Relaxed structures: WMoC

Films of WMoC with (001) faces were cut to different thicknesses. Each has the bulk's composition, and bare surfaces. Indices refer to the conventional cell of the ordered crystal (P21/c). The in-plane lattice was held at the bulk's, and all atoms relaxed.

The (001) surface of WMoC (P21/c), 6.0 Å film, relaxed in PBEsol (GPAW):
12
Lattice="4.7087 0 0 0 5.177 0 0 0 17.5229" pbc="T T F"
C 4.706 1.294 6.445
Mo 1.251 4.874 6.745
W 3.458 2.872 6.752
Mo 3.429 0.394 7.895
W 1.277 2.148 7.908
C 0.006 3.869 8.006
C 2.361 1.251 9.517
W 3.631 2.973 9.615
Mo 1.074 4.726 9.628
Mo 3.605 0.246 10.777
W 1.103 2.248 10.771
C 2.351 3.826 11.078

The (001) surface of WMoC (P21/c), 9.1 Å film, relaxed in PBEsol (GPAW):
18
Lattice="4.7087 0 0 0 5.177 0 0 0 20.5405" pbc="T T F"
C 0.002 1.299 6.444
Mo 1.258 4.898 6.744
W 3.451 2.855 6.754
Mo 3.45 0.38 7.933
W 1.266 2.168 7.947
C 0.007 3.871 7.96
C 2.359 1.262 9.507
Mo 1.134 4.679 9.543
W 3.596 3.006 9.559
Mo 3.575 0.423 10.997
W 1.113 2.095 10.981
C 2.35 3.839 11.034
C 4.702 1.231 12.581
W 3.443 2.933 12.594
Mo 1.259 4.722 12.608
Mo 3.45 0.204 13.797
W 1.258 2.246 13.786
C 4.707 3.803 14.097

The (001) surface of WMoC (P21/c), 12.1 Å film, relaxed in PBEsol (GPAW):
24
Lattice="4.7087 0 0 0 5.177 0 0 0 23.5582" pbc="T T F"
C 0.004 1.3 6.437
Mo 1.253 4.902 6.738
W 3.453 2.852 6.75
Mo 3.456 0.386 7.935
W 1.258 2.17 7.949
C 0.004 3.873 7.957
C 2.354 1.263 9.507
Mo 1.136 4.696 9.537
W 3.595 2.986 9.553
Mo 3.531 0.398 11.036
W 1.143 2.123 11.011
C 2.356 3.837 11.002
W 3.498 2.96 12.547
Mo 1.176 4.685 12.522
C 0.002 1.246 12.556
Mo 3.49 0.387 14.021
W 1.241 2.096 14.005
C 4.708 3.819 14.051
C 2.359 1.21 15.601
W 3.612 2.913 15.609
Mo 1.101 4.696 15.624
Mo 3.607 0.18 16.821
W 1.099 2.23 16.808
C 2.359 3.782 17.121
